Relaxed structures from a DFT study of Si on Se's site in GeSe (Pnma)

They can include metastable forms and reference structures, such as a clean host or a free molecule. Learned potentials proposed many of the starting structures, and made any amorphous part.

A periodic cell (Ge24Se23Si, charge -2), relaxed in r2SCAN+rVV10:
48
Lattice="0 -3.7969 -9.0978 0 -11.3908 0 -10.9665 0 -4.5489" pbc="T T T"
Ge -9.631 -14.231 -13.087
Se -9.216 -12.302 -11.471
Se -9.255 -8.544 -11.491
Se -9.195 -4.74 -11.459
Ge -6.731 -12.337 -10.783
Ge -6.794 -8.495 -10.771
Ge -6.692 -4.685 -10.783
Ge -1.419 -12.383 -9.477
Ge -1.347 -8.545 -9.516
Ge -1.452 -4.744 -9.458
Si -7.064 -2.826 -9.217
Se -3.923 -12.326 -9.064
Se -7.169 -10.403 -9.135
Se -7.194 -6.618 -9.127
Se -3.943 -4.849 -9.054
Se -3.831 -8.581 -8.964
Ge -9.644 -10.434 -8.573
Ge -9.692 -6.638 -8.585
Ge -9.424 -2.818 -8.63
Ge -5.089 -2.892 -7.701
Ge -4.132 -10.524 -7.314
Ge -4.13 -6.672 -7.301
Se -9.345 -12.323 -6.893
Se -9.341 -8.529 -6.877
Se -9.391 -4.723 -6.923
Se -1.63 -10.486 -6.776
Se -1.624 -6.653 -6.767
Se -1.635 -2.867 -6.753
Ge -6.839 -8.517 -6.355
Ge -6.943 -4.677 -6.39
Ge -6.888 -12.309 -6.35
Ge -1.139 -12.452 -5.128
Ge -1.263 -8.567 -5.119
Ge -1.181 -4.663 -5.12
Se -7.135 -10.414 -4.655
Se -7.118 -6.587 -4.698
Se -7.167 -2.821 -4.677
Se -3.663 -12.393 -4.468
Se -3.716 -8.584 -4.462
Se -3.675 -4.787 -4.476
Ge -9.563 -6.655 -4.081
Ge -9.612 -2.82 -4.034
Ge -4.108 -10.53 -2.83
Ge -4.068 -6.676 -2.78
Ge -4.122 -2.895 -2.813
Se -1.674 -10.47 -2.085
Se -1.599 -6.671 -2.097
Se -1.656 -2.855 -2.092

A periodic cell (Ge24Se23Si, charge -1, atomic moments summing to 0.6 μB), relaxed in r2SCAN+rVV10:
48
Lattice="0 -3.7969 -9.0978 0 -11.3908 0 -10.9665 0 -4.5489" pbc="T T T"
Se -9.258 -12.291 -11.475
Se -9.286 -8.529 -11.496
Se -9.231 -4.739 -11.466
Ge -6.816 -12.287 -10.762
Ge -6.817 -8.486 -10.835
Ge -6.776 -4.704 -10.771
Ge -1.404 -12.398 -9.48
Ge -1.355 -8.579 -9.529
Ge -1.449 -4.75 -9.464
Se -7.192 -10.379 -9.168
Se -7.193 -6.624 -9.161
Si -7.029 -2.814 -9.243
Se -3.918 -12.34 -9.07
Se -3.95 -4.86 -9.073
Se -3.829 -8.591 -8.966
Ge -9.669 -10.437 -8.552
Ge -9.69 -6.635 -8.577
Ge -9.445 -2.826 -8.648
Ge -5.042 -2.901 -7.721
Ge -4.127 -10.536 -7.312
Ge -4.141 -6.681 -7.308
Se -9.272 -12.342 -6.916
Se -9.296 -8.522 -6.877
Se -9.327 -4.709 -6.941
Se -1.63 -10.498 -6.75
Se -1.637 -6.664 -6.77
Se -1.696 -2.875 -6.75
Ge -6.804 -12.299 -6.293
Ge -6.8 -8.512 -6.295
Ge -6.863 -4.693 -6.326
Ge -1.202 -12.46 -5.117
Ge -1.274 -8.569 -5.103
Ge -1.214 -4.685 -5.139
Se -7.131 -10.411 -4.607
Se -7.127 -6.592 -4.643
Se -7.16 -2.818 -4.645
Se -3.699 -12.411 -4.464
Se -3.722 -8.602 -4.464
Se -3.698 -4.803 -4.486
Ge -9.607 -6.635 -4.083
Ge -9.633 -2.821 -4.063
Ge -9.633 -10.429 -4.008
Ge -4.092 -10.541 -2.811
Ge -4.078 -6.692 -2.795
Ge -4.112 -2.924 -2.807
Se -1.658 -10.474 -2.094
Se -1.619 -6.698 -2.107
Se -1.663 -2.874 -2.084

A periodic cell (Ge24Se23Si), relaxed in r2SCAN+rVV10:
48
Lattice="0 -3.7969 -9.0978 0 -11.3908 0 -10.9665 0 -4.5489" pbc="T T T"
Ge -9.463 -6.448 -12.918
Se -9.307 -12.186 -11.612
Se -9.203 -8.459 -11.456
Se -8.998 -4.372 -11.254
Ge -6.851 -12.351 -10.941
Ge -6.735 -8.547 -10.735
Ge -5.915 -4.733 -10.374
Ge -1.394 -4.778 -9.658
Si -7.564 -3.027 -9.714
Ge -1.418 -12.361 -9.612
Ge -1.388 -8.546 -9.624
Se -7.171 -10.509 -9.142
Se -3.864 -12.418 -8.974
Se -3.819 -8.611 -8.956
Se -7.053 -6.665 -9.042
Se -3.85 -4.774 -8.783
Ge -9.653 -10.423 -8.615
Ge -9.614 -6.574 -8.647
Ge -9.723 -2.828 -8.548
Ge -4.13 -10.512 -7.29
Ge -4.076 -6.813 -7.145
Ge -4.112 -2.813 -7.148
Se -9.395 -8.482 -6.959
Se -9.435 -12.307 -6.875
Se -9.445 -4.685 -6.88
Se -1.558 -6.703 -6.761
Se -1.64 -10.497 -6.74
Se -1.612 -2.871 -6.717
Ge -6.964 -12.249 -6.385
Ge -6.877 -8.445 -6.44
Ge -6.972 -4.573 -6.423
Ge -1.317 -8.591 -5.065
Ge -1.322 -12.378 -5.006
Ge -1.282 -4.769 -5.035
Se -7.131 -6.505 -4.765
Se -7.144 -10.344 -4.703
Se -3.787 -4.827 -4.59
Se -7.119 -2.737 -4.639
Se -3.866 -12.391 -4.548
Se -3.828 -8.601 -4.54
Ge -9.603 -6.513 -4.168
Ge -9.6 -10.378 -4.032
Ge -4.247 -10.525 -2.895
Ge -4.238 -6.698 -2.884
Ge -4.376 -2.925 -2.934
Se -1.797 -10.492 -2.183
Se -1.749 -6.675 -2.187
Se -1.897 -2.856 -2.172

A periodic cell (Ge24Se23Si), relaxed in r2SCAN+rVV10:
48
Lattice="0 -3.7969 -9.0978 0 -11.3908 0 -10.9665 0 -4.5489" pbc="T T T"
Se -9.397 -8.472 -11.578
Se -9.255 -12.28 -11.512
Se -9.417 -4.697 -11.455
Ge -6.893 -8.322 -11.002
Ge -6.726 -12.237 -10.899
Ge -7.138 -4.512 -10.481
Ge -1.297 -8.538 -9.524
Ge -1.353 -12.418 -9.431
Ge -1.51 -4.731 -9.417
Se -7.046 -10.254 -9.349
Se -7.318 -6.6 -9.139
Se -4.045 -4.824 -9.086
Si -7.138 -13.811 -9.023
Se -3.883 -12.355 -9.047
Se -3.798 -8.588 -8.998
Ge -9.409 -10.573 -8.684
Ge -9.656 -3.121 -8.717
Ge -9.794 -6.789 -8.401
Ge -5.031 -2.897 -7.669
Se -8.53 -12.62 -7.335
Ge -4.121 -10.507 -7.35
Ge -4.209 -6.693 -7.334
Se -9.327 -4.762 -6.851
Se -9.202 -8.719 -6.829
Se -1.667 -10.515 -6.727
Se -1.723 -6.641 -6.728
Se -1.835 -2.891 -6.699
Ge -6.711 -8.525 -6.245
Ge -6.827 -4.665 -6.248
Ge -5.936 -12.27 -5.807
Ge -1.264 -12.482 -5.136
Ge -1.284 -8.561 -5.089
Ge -1.317 -4.704 -5.078
Se -7.102 -6.573 -4.619
Se -7.034 -2.824 -4.473
Se -6.963 -10.353 -4.449
Se -3.708 -8.592 -4.398
Se -3.754 -4.808 -4.39
Se -3.773 -12.372 -4.284
Ge -9.563 -2.755 -4.158
Ge -9.496 -10.407 -4.089
Ge -9.6 -6.649 -4.134
Ge -4.035 -6.717 -2.706
Ge -4.129 -2.979 -2.658
Ge -4.087 -10.414 -2.645
Se -1.62 -10.489 -2.07
Se -1.547 -6.695 -2.057
Se -1.645 -2.837 -2.091

A periodic cell (Ge24Se23Si, charge -1, atomic moments summing to 0.6 μB), relaxed in r2SCAN+rVV10:
48
Lattice="0 -3.7969 -9.0978 0 -11.3908 0 -10.9665 0 -4.5489" pbc="T T T"
Se -9.212 -8.513 -11.471
Se -9.067 -12.329 -11.413
Se -9.079 -4.706 -11.426
Ge -6.771 -8.486 -10.754
Ge -6.608 -4.62 -10.575
Ge -6.623 -12.371 -10.543
Ge -1.345 -12.392 -9.621
Ge -1.359 -8.606 -9.604
Ge -1.372 -4.783 -9.614
Se -7.141 -10.356 -9.063
Se -7.149 -6.636 -9.061
Si -7.195 -2.822 -8.96
Se -3.791 -12.434 -8.925
Se -3.799 -8.624 -8.933
Se -3.808 -4.832 -8.918
Ge -9.65 -10.4 -8.617
Ge -9.658 -6.625 -8.614
Ge -9.596 -2.802 -8.576
Ge -4.105 -10.532 -7.256
Ge -4.088 -6.75 -7.224
Ge -4.081 -2.945 -7.22
Se -9.467 -12.279 -6.899
Se -9.379 -8.516 -6.913
Se -9.47 -4.725 -6.905
Se -1.623 -10.504 -6.67
Se -1.59 -6.704 -6.679
Se -1.593 -2.896 -6.676
Ge -6.993 -4.49 -6.605
Ge -6.981 -12.348 -6.505
Ge -6.867 -8.454 -6.349
Ge -1.324 -12.401 -4.963
Ge -1.341 -8.597 -4.987
Ge -1.318 -4.786 -4.978
Se -7.159 -2.781 -4.766
Se -7.11 -10.417 -4.721
Se -7.13 -6.529 -4.742
Se -3.845 -12.426 -4.499
Se -3.856 -8.62 -4.505
Se -3.82 -4.817 -4.527
Ge -9.512 -10.412 -3.966
Ge -9.51 -6.678 -4.027
Ge -9.579 -2.782 -3.987
Ge -4.333 -10.546 -2.852
Ge -4.322 -6.741 -2.856
Ge -4.284 -2.941 -2.85
Se -1.815 -10.494 -2.169
Se -1.803 -6.708 -2.17
Se -1.8 -2.904 -2.151

A periodic cell (Ge48Se47Si, charge -1, atomic moments summing to 0.6 μB), relaxed in r2SCAN+rVV10:
96
Lattice="-10.9665 0 9.0978 10.9665 0 9.0978 0 11.3908 9.0978" pbc="T T T"
Se -1.593 0.947 2.337
Ge -1.323 2.837 4.037
Si 3.952 0.95 4.42
Ge 1.519 0.938 5.018
Ge 1.354 4.728 5.087
Ge 6.002 0.941 5.86
Ge -4.133 0.95 6.308
Se 1.649 2.812 6.757
Se 1.634 6.622 6.795
Se -1.631 0.952 6.889
Se -1.61 4.747 6.879
Ge 4.131 2.832 7.36
Ge -1.367 2.852 8.589
Ge -1.353 6.684 8.551
Se -7.098 0.94 9.106
Se 3.856 0.947 9.06
Se 7.165 2.822 9.117
Se 3.888 4.726 9.064
Se -3.845 6.676 9.112
Se -3.864 2.853 9.158
Ge 1.375 4.713 9.639
Ge 1.357 8.512 9.636
Ge -9.607 0.938 9.658
Ge 1.348 0.938 9.65
Ge 6.874 0.946 10.812
Ge 6.869 4.694 10.812
Ge -4.161 4.768 10.843
Ge -4.105 8.588 10.807
Ge -4.135 0.947 10.866
Se -9.322 2.862 11.336
Se 1.641 6.608 11.344
Se 1.649 10.409 11.344
Se -1.631 0.953 11.426
Se 1.633 2.83 11.352
Se -1.638 4.756 11.425
Se -1.61 8.561 11.418
Ge 4.146 6.616 11.923
Ge -6.828 6.661 11.923
Ge 4.137 2.817 11.955
Ge -6.849 2.856 11.978
Ge 4.115 10.421 11.989
Ge -1.352 6.659 13.109
Ge -1.337 10.452 13.14
Ge -1.416 2.836 13.154
Se -3.936 2.908 13.58
Se 3.863 4.73 13.639
Se -7.106 4.768 13.617
Se -7.104 8.547 13.636
Se 3.861 8.507 13.62
Se 3.813 0.943 13.657
Se 7.125 2.841 13.704
Se 7.122 6.625 13.692
Se -3.85 6.661 13.699
Se -3.853 10.448 13.704
Ge 1.356 4.734 14.217
Ge 1.353 8.539 14.192
Ge 1.25 0.94 14.299
Ge -4.113 4.722 15.368
Ge 6.857 4.738 15.402
Ge -4.112 8.546 15.403
Ge 6.855 8.558 15.362
Se -1.63 0.951 15.904
Se 1.651 2.857 15.947
Se -1.606 4.728 15.918
Se 1.638 6.647 15.899
Se 9.361 8.566 15.917
Se 1.662 10.457 15.855
Se -1.61 8.551 15.977
Ge 4.162 2.841 16.495
Ge -6.818 6.639 16.461
Ge 4.151 6.641 16.461
Ge -6.809 10.44 16.493
Ge 4.147 10.453 16.465
Ge -1.282 2.772 17.572
Ge -1.358 6.617 17.649
Ge 9.689 10.522 17.572
Ge -1.37 10.447 17.692
Se 3.871 4.761 18.17
Se -3.85 6.612 18.215
Se -7.098 8.515 18.167
Se 3.888 8.549 18.16
Se 7.167 10.463 18.213
Se -3.869 10.435 18.258
Ge 1.353 4.752 18.729
Ge 1.372 8.553 18.738
Ge -4.152 8.517 19.949
Se 1.638 6.661 20.436
Se 1.635 10.44 20.449
Se -1.599 4.73 20.515
Se -1.63 8.542 20.518
Ge 4.14 10.463 21.052
Ge -1.343 6.638 22.202
Ge -1.413 10.463 22.251
Se -3.937 10.375 22.675
Ge 1.355 8.537 23.309
Se 1.645 10.414 25.043

A periodic cell (Ge48Se47Si, charge -2), relaxed in r2SCAN+rVV10:
96
Lattice="-10.9665 0 9.0978 10.9665 0 9.0978 0 11.3908 9.0978" pbc="T T T"
Se -1.586 0.949 2.321
Ge -1.304 2.833 4.024
Si 3.909 0.951 4.426
Ge 1.539 0.946 5.061
Ge 1.368 4.741 5.064
Ge 5.933 0.944 5.885
Ge -4.15 0.952 6.289
Se 1.598 2.846 6.783
Se 1.614 6.639 6.77
Se -1.658 0.948 6.903
Se -1.632 4.738 6.888
Ge 4.059 2.82 7.315
Ge -1.39 2.847 8.6
Ge -1.376 6.676 8.561
Se 3.826 0.947 9.033
Se 3.881 4.743 9.029
Se -7.1 0.945 9.074
Se 7.164 2.824 9.109
Se -3.858 6.665 9.128
Se -3.881 2.854 9.184
Ge 1.333 0.948 9.635
Ge -9.608 0.95 9.649
Ge 1.382 4.743 9.627
Ge 1.36 8.55 9.626
Ge 6.884 0.953 10.805
Ge 6.866 4.695 10.803
Ge -4.105 8.588 10.803
Ge -4.157 0.949 10.884
Ge -4.166 4.752 10.885
Se 1.632 2.845 11.33
Se -9.296 2.859 11.32
Se 1.647 6.636 11.332
Se 1.664 10.431 11.32
Se -1.649 0.951 11.446
Se -1.626 4.755 11.425
Se -1.607 8.56 11.408
Ge -6.782 2.818 11.939
Ge 4.13 2.824 11.933
Ge -6.821 6.632 11.937
Ge 4.141 6.655 11.937
Ge 4.174 10.47 11.939
Ge -1.344 6.659 13.1
Ge -1.306 10.454 13.122
Ge -1.434 2.838 13.167
Se 3.807 0.945 13.628
Se -3.937 2.926 13.582
Se 3.856 4.734 13.621
Se -7.107 4.754 13.631
Se 3.855 8.528 13.63
Se -7.107 8.555 13.617
Se 7.133 2.837 13.692
Se 7.121 6.612 13.692
Se -3.846 6.676 13.697
Se -3.835 10.458 13.691
Ge 1.351 4.736 14.19
Ge 1.365 8.551 14.171
Ge 1.243 0.949 14.28
Ge -4.123 4.734 15.36
Ge 6.846 4.73 15.394
Ge -4.118 8.563 15.392
Ge 6.841 8.551 15.357
Se -1.605 0.95 15.897
Se 1.648 2.862 15.921
Se -1.62 4.733 15.924
Se 1.616 6.648 15.87
Se 9.345 8.558 15.921
Se 1.601 10.444 15.887
Se -1.63 8.556 15.991
Ge -6.844 6.643 16.419
Ge 4.123 6.645 16.419
Ge 4.068 10.467 16.416
Ge 4.157 2.845 16.472
Ge -6.809 10.438 16.472
Ge -1.281 2.77 17.567
Ge 9.679 10.519 17.567
Ge -1.378 6.615 17.664
Ge -1.387 10.446 17.704
Se 3.865 4.769 18.131
Se -7.106 8.514 18.133
Se 3.885 8.547 18.129
Se -3.86 6.623 18.228
Se 7.16 10.466 18.21
Se -3.879 10.437 18.283
Ge 1.363 4.735 18.72
Ge 1.383 8.543 18.725
Ge -4.164 8.538 19.984
Se 1.653 6.649 20.428
Se 1.635 10.442 20.426
Se -1.605 4.732 20.508
Se -1.625 8.535 20.523
Ge 4.135 10.461 21.028
Ge -1.344 6.632 22.2
Ge -1.431 10.454 22.262
Se -3.938 10.363 22.678
Ge 1.355 8.551 23.285
Se 1.649 10.424 25.018

A periodic cell (Ge48Se47Si), relaxed in r2SCAN+rVV10:
96
Lattice="-10.9665 0 9.0978 10.9665 0 9.0978 0 11.3908 9.0978" pbc="T T T"
Se -1.62 0.967 2.311
Si 3.392 0.72 3.963
Ge -1.341 2.869 4.008
Ge 1.341 4.764 5.117
Ge 1.228 0.952 5.16
Ge -4.187 0.964 6.259
Se 1.591 2.87 6.831
Se 1.622 6.686 6.821
Se -1.69 0.964 6.871
Se -1.633 4.749 6.885
Ge 4.064 2.844 7.334
Ge -1.392 2.844 8.579
Ge -1.364 6.636 8.601
Se -7.135 1.01 9.042
Se 3.868 4.753 9.04
Se 3.825 0.957 9.052
Se -3.897 2.852 9.14
Se 7.113 2.85 9.118
Se -3.858 6.639 9.166
Ge 1.331 0.977 9.619
Ge 1.365 4.806 9.617
Ge -9.64 1.013 9.651
Ge 1.553 8.746 9.816
Ge -4.169 0.927 10.798
Ge 6.847 0.968 10.848
Ge 6.828 4.765 10.793
Ge -4.178 4.731 10.869
Ge -4.105 8.55 10.855
Se -9.388 2.977 11.21
Se 1.603 2.883 11.311
Se 1.683 6.713 11.342
Se -1.672 0.933 11.396
Se -1.656 4.726 11.431
Se -1.595 8.56 11.409
Se 1.861 10.778 11.546
Ge -6.914 2.784 11.793
Ge 4.105 2.841 11.873
Ge -6.859 6.589 11.918
Ge 4.186 6.631 11.934
Ge -1.422 2.829 13.129
Ge -1.372 6.643 13.107
Ge -1.366 10.473 13.132
Se 3.831 0.947 13.577
Se -7.151 4.678 13.602
Se 3.857 4.723 13.591
Se -7.12 8.529 13.59
Se -3.925 2.815 13.706
Se 7.109 2.861 13.676
Se 7.119 6.647 13.709
Se -3.874 6.652 13.663
Se 3.947 8.471 13.682
Se -3.891 10.464 13.662
Ge 1.348 4.759 14.134
Ge 1.399 8.59 14.102
Ge 1.345 0.957 14.171
Ge 6.835 4.737 15.392
Ge -4.152 4.765 15.38
Ge -4.154 8.556 15.359
Ge -4.11 1.013 15.522
Ge 6.822 8.446 15.5
Se 1.615 6.68 15.802
Se 1.618 2.867 15.85
Se -1.636 4.733 15.902
Se -1.652 8.555 15.909
Se 1.549 10.434 15.895
Se -1.612 0.949 15.978
Se 9.328 8.541 15.998
Ge 4.125 2.886 16.428
Ge 4.12 6.68 16.392
Ge -6.827 10.504 16.45
Ge 4.029 10.494 16.39
Ge -6.839 6.67 16.451
Ge -1.344 2.874 17.644
Ge -1.368 6.643 17.598
Ge -1.377 10.438 17.633
Ge 9.591 10.447 17.707
Se 3.837 4.805 18.097
Se 3.855 8.581 18.094
Se -3.865 6.62 18.151
Se -7.018 8.595 18.173
Se -3.878 10.433 18.205
Se 7.091 10.455 18.245
Ge 1.339 4.843 18.614
Ge 1.357 8.559 18.709
Ge -4.175 8.525 19.885
Se 1.621 6.662 20.396
Se 1.601 10.456 20.419
Se -1.644 4.774 20.488
Se -1.643 8.553 20.488
Ge 4.104 10.429 20.978
Ge -6.006 10.385 21.409
Ge -1.32 10.433 22.142
Ge -1.349 6.658 22.196
Se -3.86 10.445 22.948
Ge 1.364 8.556 23.284
Se 1.635 10.454 24.972

A periodic cell (Ge24Se23Si), relaxed in r2SCAN+rVV10:
48
Lattice="0 -3.7969 -9.0978 0 -11.3908 0 -10.9665 0 -4.5489" pbc="T T T"
Se -9.353 -8.497 -11.579
Se -9.199 -12.304 -11.453
Se -9.411 -4.721 -11.462
Ge -6.871 -8.365 -10.984
Ge -6.716 -12.345 -10.665
Ge -7.197 -4.402 -10.377
Ge -1.328 -12.378 -9.58
Ge -1.318 -8.556 -9.615
Ge -1.381 -4.751 -9.607
Se -7.089 -10.257 -9.284
Se -7.263 -6.594 -9.15
Se -3.861 -4.789 -9.06
Se -3.811 -12.403 -8.998
Se -3.799 -8.59 -9.045
Ge -9.788 -3.187 -8.845
Ge -9.51 -10.506 -8.719
Si -7.274 -2.443 -8.707
Ge -9.738 -6.798 -8.493
Ge -4.131 -10.484 -7.353
Ge -4.183 -6.706 -7.372
Ge -4.212 -2.931 -7.351
Se -8.878 -12.536 -7.277
Se -9.295 -8.697 -6.866
Se -9.405 -4.799 -6.925
Se -1.669 -10.481 -6.729
Se -1.712 -6.666 -6.741
Se -1.696 -2.889 -6.733
Ge -6.842 -4.519 -6.55
Ge -6.807 -8.492 -6.263
Ge -6.416 -12.255 -6.12
Ge -1.362 -12.384 -5.055
Ge -1.348 -8.566 -5.06
Ge -1.367 -4.771 -5.06
Se -7.162 -6.546 -4.713
Se -7.111 -2.818 -4.658
Se -7.065 -10.392 -4.51
Se -3.821 -8.582 -4.482
Se -3.824 -4.798 -4.45
Se -3.841 -12.377 -4.45
Ge -9.603 -2.822 -4.16
Ge -9.57 -6.693 -4.129
Ge -9.551 -10.376 -4.041
Ge -4.192 -10.447 -2.768
Ge -4.19 -6.715 -2.789
Ge -4.158 -2.913 -2.77
Se -1.682 -10.464 -2.183
Se -1.687 -6.685 -2.159
Se -1.673 -2.86 -2.202

A periodic cell (Ge48Se47Si), relaxed in r2SCAN+rVV10:
96
Lattice="-10.9665 0 9.0978 10.9665 0 9.0978 0 11.3908 9.0978" pbc="T T T"
Se -1.648 0.925 2.318
Ge -1.356 2.816 4.029
Si 3.802 1.344 4.657
Ge 1.246 0.676 4.899
Ge 5.997 0.941 5.95
Ge -4.123 0.939 6.323
Se 2.271 2.537 6.281
Se 1.67 6.535 6.775
Se -1.616 0.942 6.9
Se -1.579 4.715 6.863
Ge 4.936 2.856 7.801
Ge -1.361 6.673 8.523
Ge -1.411 2.84 8.614
Se -7.118 0.937 9.079
Se 3.948 0.879 9.149
Se -3.852 6.648 9.091
Se -3.901 2.844 9.161
Se 3.932 4.781 9.17
Se 7.137 2.838 9.272
Ge -9.616 0.979 9.611
Ge 1.417 0.991 9.625
Ge 1.389 4.676 9.616
Ge 1.349 8.489 9.565
Ge -4.153 4.759 10.841
Ge -4.127 8.538 10.798
Ge 6.813 0.84 10.893
Ge -4.146 0.954 10.887
Ge 6.838 4.785 10.946
Se -9.312 2.875 11.324
Se 1.595 6.602 11.296
Se 1.524 10.417 11.285
Se -1.642 0.95 11.446
Se 1.618 2.841 11.376
Se -1.633 4.736 11.424
Se -1.631 8.526 11.41
Ge -6.83 6.757 11.813
Ge -6.787 2.917 11.878
Ge 4.099 6.648 11.888
Ge 4.117 2.826 11.956
Ge 3.837 10.652 12.252
Ge -1.357 6.638 13.111
Ge -1.392 10.417 13.116
Ge -1.424 2.825 13.167
Se -7.022 4.87 13.479
Se -3.948 2.897 13.614
Se 3.858 4.758 13.62
Se -7.119 8.556 13.613
Se 3.763 8.556 13.625
Se 3.815 0.943 13.654
Se 7.112 2.828 13.703
Se 7.104 6.628 13.728
Se -3.866 6.66 13.704
Se -3.888 10.428 13.717
Ge -9.466 4.652 14.052
Ge 1.348 4.721 14.187
Ge 1.258 8.474 14.221
Ge 1.276 0.918 14.252
Ge -4.114 4.734 15.361
Ge 6.877 4.72 15.429
Ge -4.144 8.53 15.424
Ge 6.814 8.556 15.395
Se -1.684 0.946 15.923
Se 1.62 2.838 15.915
Se -1.627 4.722 15.943
Se 1.591 6.609 15.905
Se 9.333 8.575 15.905
Se 1.575 10.408 15.871
Se -1.641 8.524 16.004
Ge 4.111 6.644 16.416
Ge 4.101 10.472 16.434
Ge 4.136 2.844 16.473
Ge -6.803 6.635 16.489
Ge -6.848 10.447 16.463
Ge -1.253 2.749 17.526
Ge 9.667 10.511 17.589
Ge -1.374 6.604 17.693
Ge -1.386 10.427 17.712
Se 3.855 4.78 18.139
Se 3.856 8.565 18.103
Se -7.108 8.544 18.178
Se 7.147 10.43 18.223
Se -3.864 6.621 18.268
Se -3.889 10.437 18.275
Ge 1.352 4.766 18.714
Ge 1.34 8.578 18.704
Ge -4.165 8.533 19.979
Se 1.615 6.691 20.404
Se 1.609 10.467 20.412
Se -1.623 4.735 20.535
Se -1.663 8.551 20.581
Ge 4.123 10.473 21.032
Ge -1.361 6.642 22.255
Ge -1.5 10.491 22.305
Se -4.064 10.405 22.687
Ge 1.358 8.482 23.312
Se 1.612 10.399 25.025

A periodic cell (Ge24Se23Si), relaxed in r2SCAN+rVV10:
48
Lattice="0 -3.7969 -9.0978 0 -11.3908 0 -10.9665 0 -4.5489" pbc="T T T"
Se -9.354 -8.542 -11.59
Se -9.44 -4.79 -11.473
Se -9.207 -12.381 -11.381
Ge -6.879 -8.429 -10.998
Ge -6.716 -12.406 -10.617
Ge -7.228 -4.462 -10.422
Ge -1.314 -12.414 -9.582
Ge -1.316 -8.599 -9.623
Ge -1.362 -4.787 -9.624
Se -7.091 -10.3 -9.273
Se -7.255 -6.634 -9.169
Se -3.836 -4.828 -9.051
Se -3.804 -12.441 -8.985
Se -3.793 -8.63 -9.04
Ge -9.891 -3.27 -8.79
Ge -9.516 -10.526 -8.71
Si -7.391 -2.507 -8.683
Ge -9.708 -6.851 -8.487
Ge -4.206 -6.746 -7.365
Se -8.927 -12.561 -7.265
Ge -4.135 -10.512 -7.343
Ge -4.16 -2.971 -7.345
Se -9.274 -8.732 -6.851
Se -9.37 -4.861 -6.91
Se -1.668 -10.517 -6.717
Se -1.73 -6.712 -6.725
Ge -6.779 -4.344 -6.744
Se -1.695 -2.939 -6.704
Ge -6.79 -8.494 -6.194
Ge -6.451 -12.24 -6.101
Ge -1.382 -12.411 -5.033
Ge -1.362 -8.607 -5.037
Ge -1.396 -4.839 -5.032
Se -7.152 -6.58 -4.674
Se -7.104 -2.846 -4.703
Se -3.864 -12.422 -4.455
Se -7.086 -10.429 -4.474
Se -3.839 -8.631 -4.465
Se -3.847 -4.841 -4.439
Ge -9.598 -2.894 -4.196
Ge -9.529 -6.774 -4.101
Ge -9.572 -10.415 -4.007
Ge -4.198 -10.496 -2.755
Ge -4.21 -6.764 -2.778
Ge -4.177 -2.954 -2.765
Se -1.676 -10.499 -2.193
Se -1.695 -6.73 -2.162
Se -1.681 -2.9 -2.211

A periodic cell (Ge24Se23Si, charge -1, atomic moments summing to 0.5 μB), relaxed in r2SCAN+rVV10:
48
Lattice="0 -3.7969 -9.0978 0 -11.3908 0 -10.9665 0 -4.5489" pbc="T T T"
Se -9.11 -12.319 -11.459
Se -9.253 -8.502 -11.518
Se -9.118 -4.703 -11.474
Ge -6.813 -8.482 -10.816
Ge -6.668 -12.361 -10.609
Ge -6.645 -4.611 -10.631
Ge -1.343 -12.387 -9.652
Ge -1.37 -4.782 -9.654
Ge -1.363 -8.591 -9.641
Se -7.171 -10.351 -9.128
Se -7.173 -6.629 -9.125
Se -3.796 -12.426 -8.976
Se -3.806 -8.623 -8.988
Se -3.813 -4.82 -8.975
Si -7.223 -2.806 -9.013
Ge -9.67 -10.394 -8.638
Ge -9.671 -6.616 -8.637
Ge -9.613 -2.797 -8.591
Ge -4.117 -10.523 -7.303
Ge -4.11 -6.74 -7.287
Ge -4.079 -2.935 -7.272
Se -9.472 -12.275 -6.921
Se -9.384 -8.511 -6.943
Se -9.467 -4.723 -6.929
Se -1.633 -10.496 -6.725
Se -1.609 -6.694 -6.737
Se -1.595 -2.897 -6.728
Ge -6.989 -4.497 -6.636
Ge -6.984 -12.345 -6.549
Ge -6.863 -8.459 -6.379
Ge -1.318 -12.399 -5.018
Ge -1.338 -8.593 -5.049
Ge -1.314 -4.789 -5.032
Se -7.116 -10.411 -4.755
Se -7.138 -6.531 -4.779
Se -7.163 -2.774 -4.808
Se -3.812 -4.814 -4.559
Se -3.832 -12.42 -4.533
Se -3.845 -8.61 -4.536
Ge -9.523 -6.669 -4.084
Ge -9.525 -10.405 -4.018
Ge -9.593 -2.773 -4.045
Ge -4.301 -10.534 -2.882
Ge -4.28 -6.727 -2.881
Ge -4.285 -2.933 -2.891
Se -1.785 -10.487 -2.215
Se -1.767 -6.7 -2.21
Se -1.794 -2.895 -2.198

A periodic cell (Ge24Se23Si, charge -1, atomic moments summing to 0.6 μB), relaxed in r2SCAN+rVV10:
48
Lattice="0 -3.7969 -9.0978 0 -11.3908 0 -10.9665 0 -4.5489" pbc="T T T"
Se -9.091 -12.333 -11.45
Se -9.246 -8.519 -11.508
Se -9.113 -4.711 -11.465
Ge -6.808 -8.492 -10.803
Ge -6.648 -12.377 -10.588
Ge -6.642 -4.628 -10.625
Ge -1.337 -8.622 -9.638
Ge -1.346 -4.797 -9.649
Se -7.159 -10.365 -9.115
Se -7.162 -6.643 -9.11
Se -3.772 -12.444 -8.983
Se -3.791 -8.635 -8.989
Se -3.798 -4.844 -8.979
Si -7.213 -2.827 -9.003
Ge -9.665 -10.41 -8.632
Ge -9.663 -6.637 -8.631
Ge -9.608 -2.808 -8.589
Ge -4.105 -10.546 -7.314
Ge -4.101 -6.759 -7.287
Ge -4.073 -2.952 -7.287
Se -9.461 -12.284 -6.915
Se -9.372 -8.528 -6.934
Se -9.467 -4.735 -6.929
Se -1.627 -10.511 -6.716
Se -1.605 -6.71 -6.725
Se -1.591 -2.909 -6.723
Ge -6.989 -4.499 -6.631
Ge -6.97 -12.348 -6.529
Ge -6.853 -8.463 -6.369
Ge -1.304 -12.41 -5.016
Ge -1.343 -8.601 -5.036
Ge -1.317 -4.796 -5.024
Se -7.129 -6.536 -4.77
Se -7.16 -2.785 -4.798
Se -7.111 -10.421 -4.74
Se -3.815 -4.821 -4.554
Se -3.822 -12.439 -4.525
Se -3.851 -8.629 -4.527
Ge -9.518 -6.685 -4.07
Ge -9.524 -10.415 -4.009
Ge -9.591 -2.789 -4.032
Ge -4.287 -10.561 -2.874
Ge -4.291 -6.743 -2.879
Ge -4.252 -2.947 -2.875
Se -1.762 -10.507 -2.214
Se -1.763 -6.716 -2.216
Se -1.764 -2.92 -2.187
Ge -1.31 -8.603 -0.571
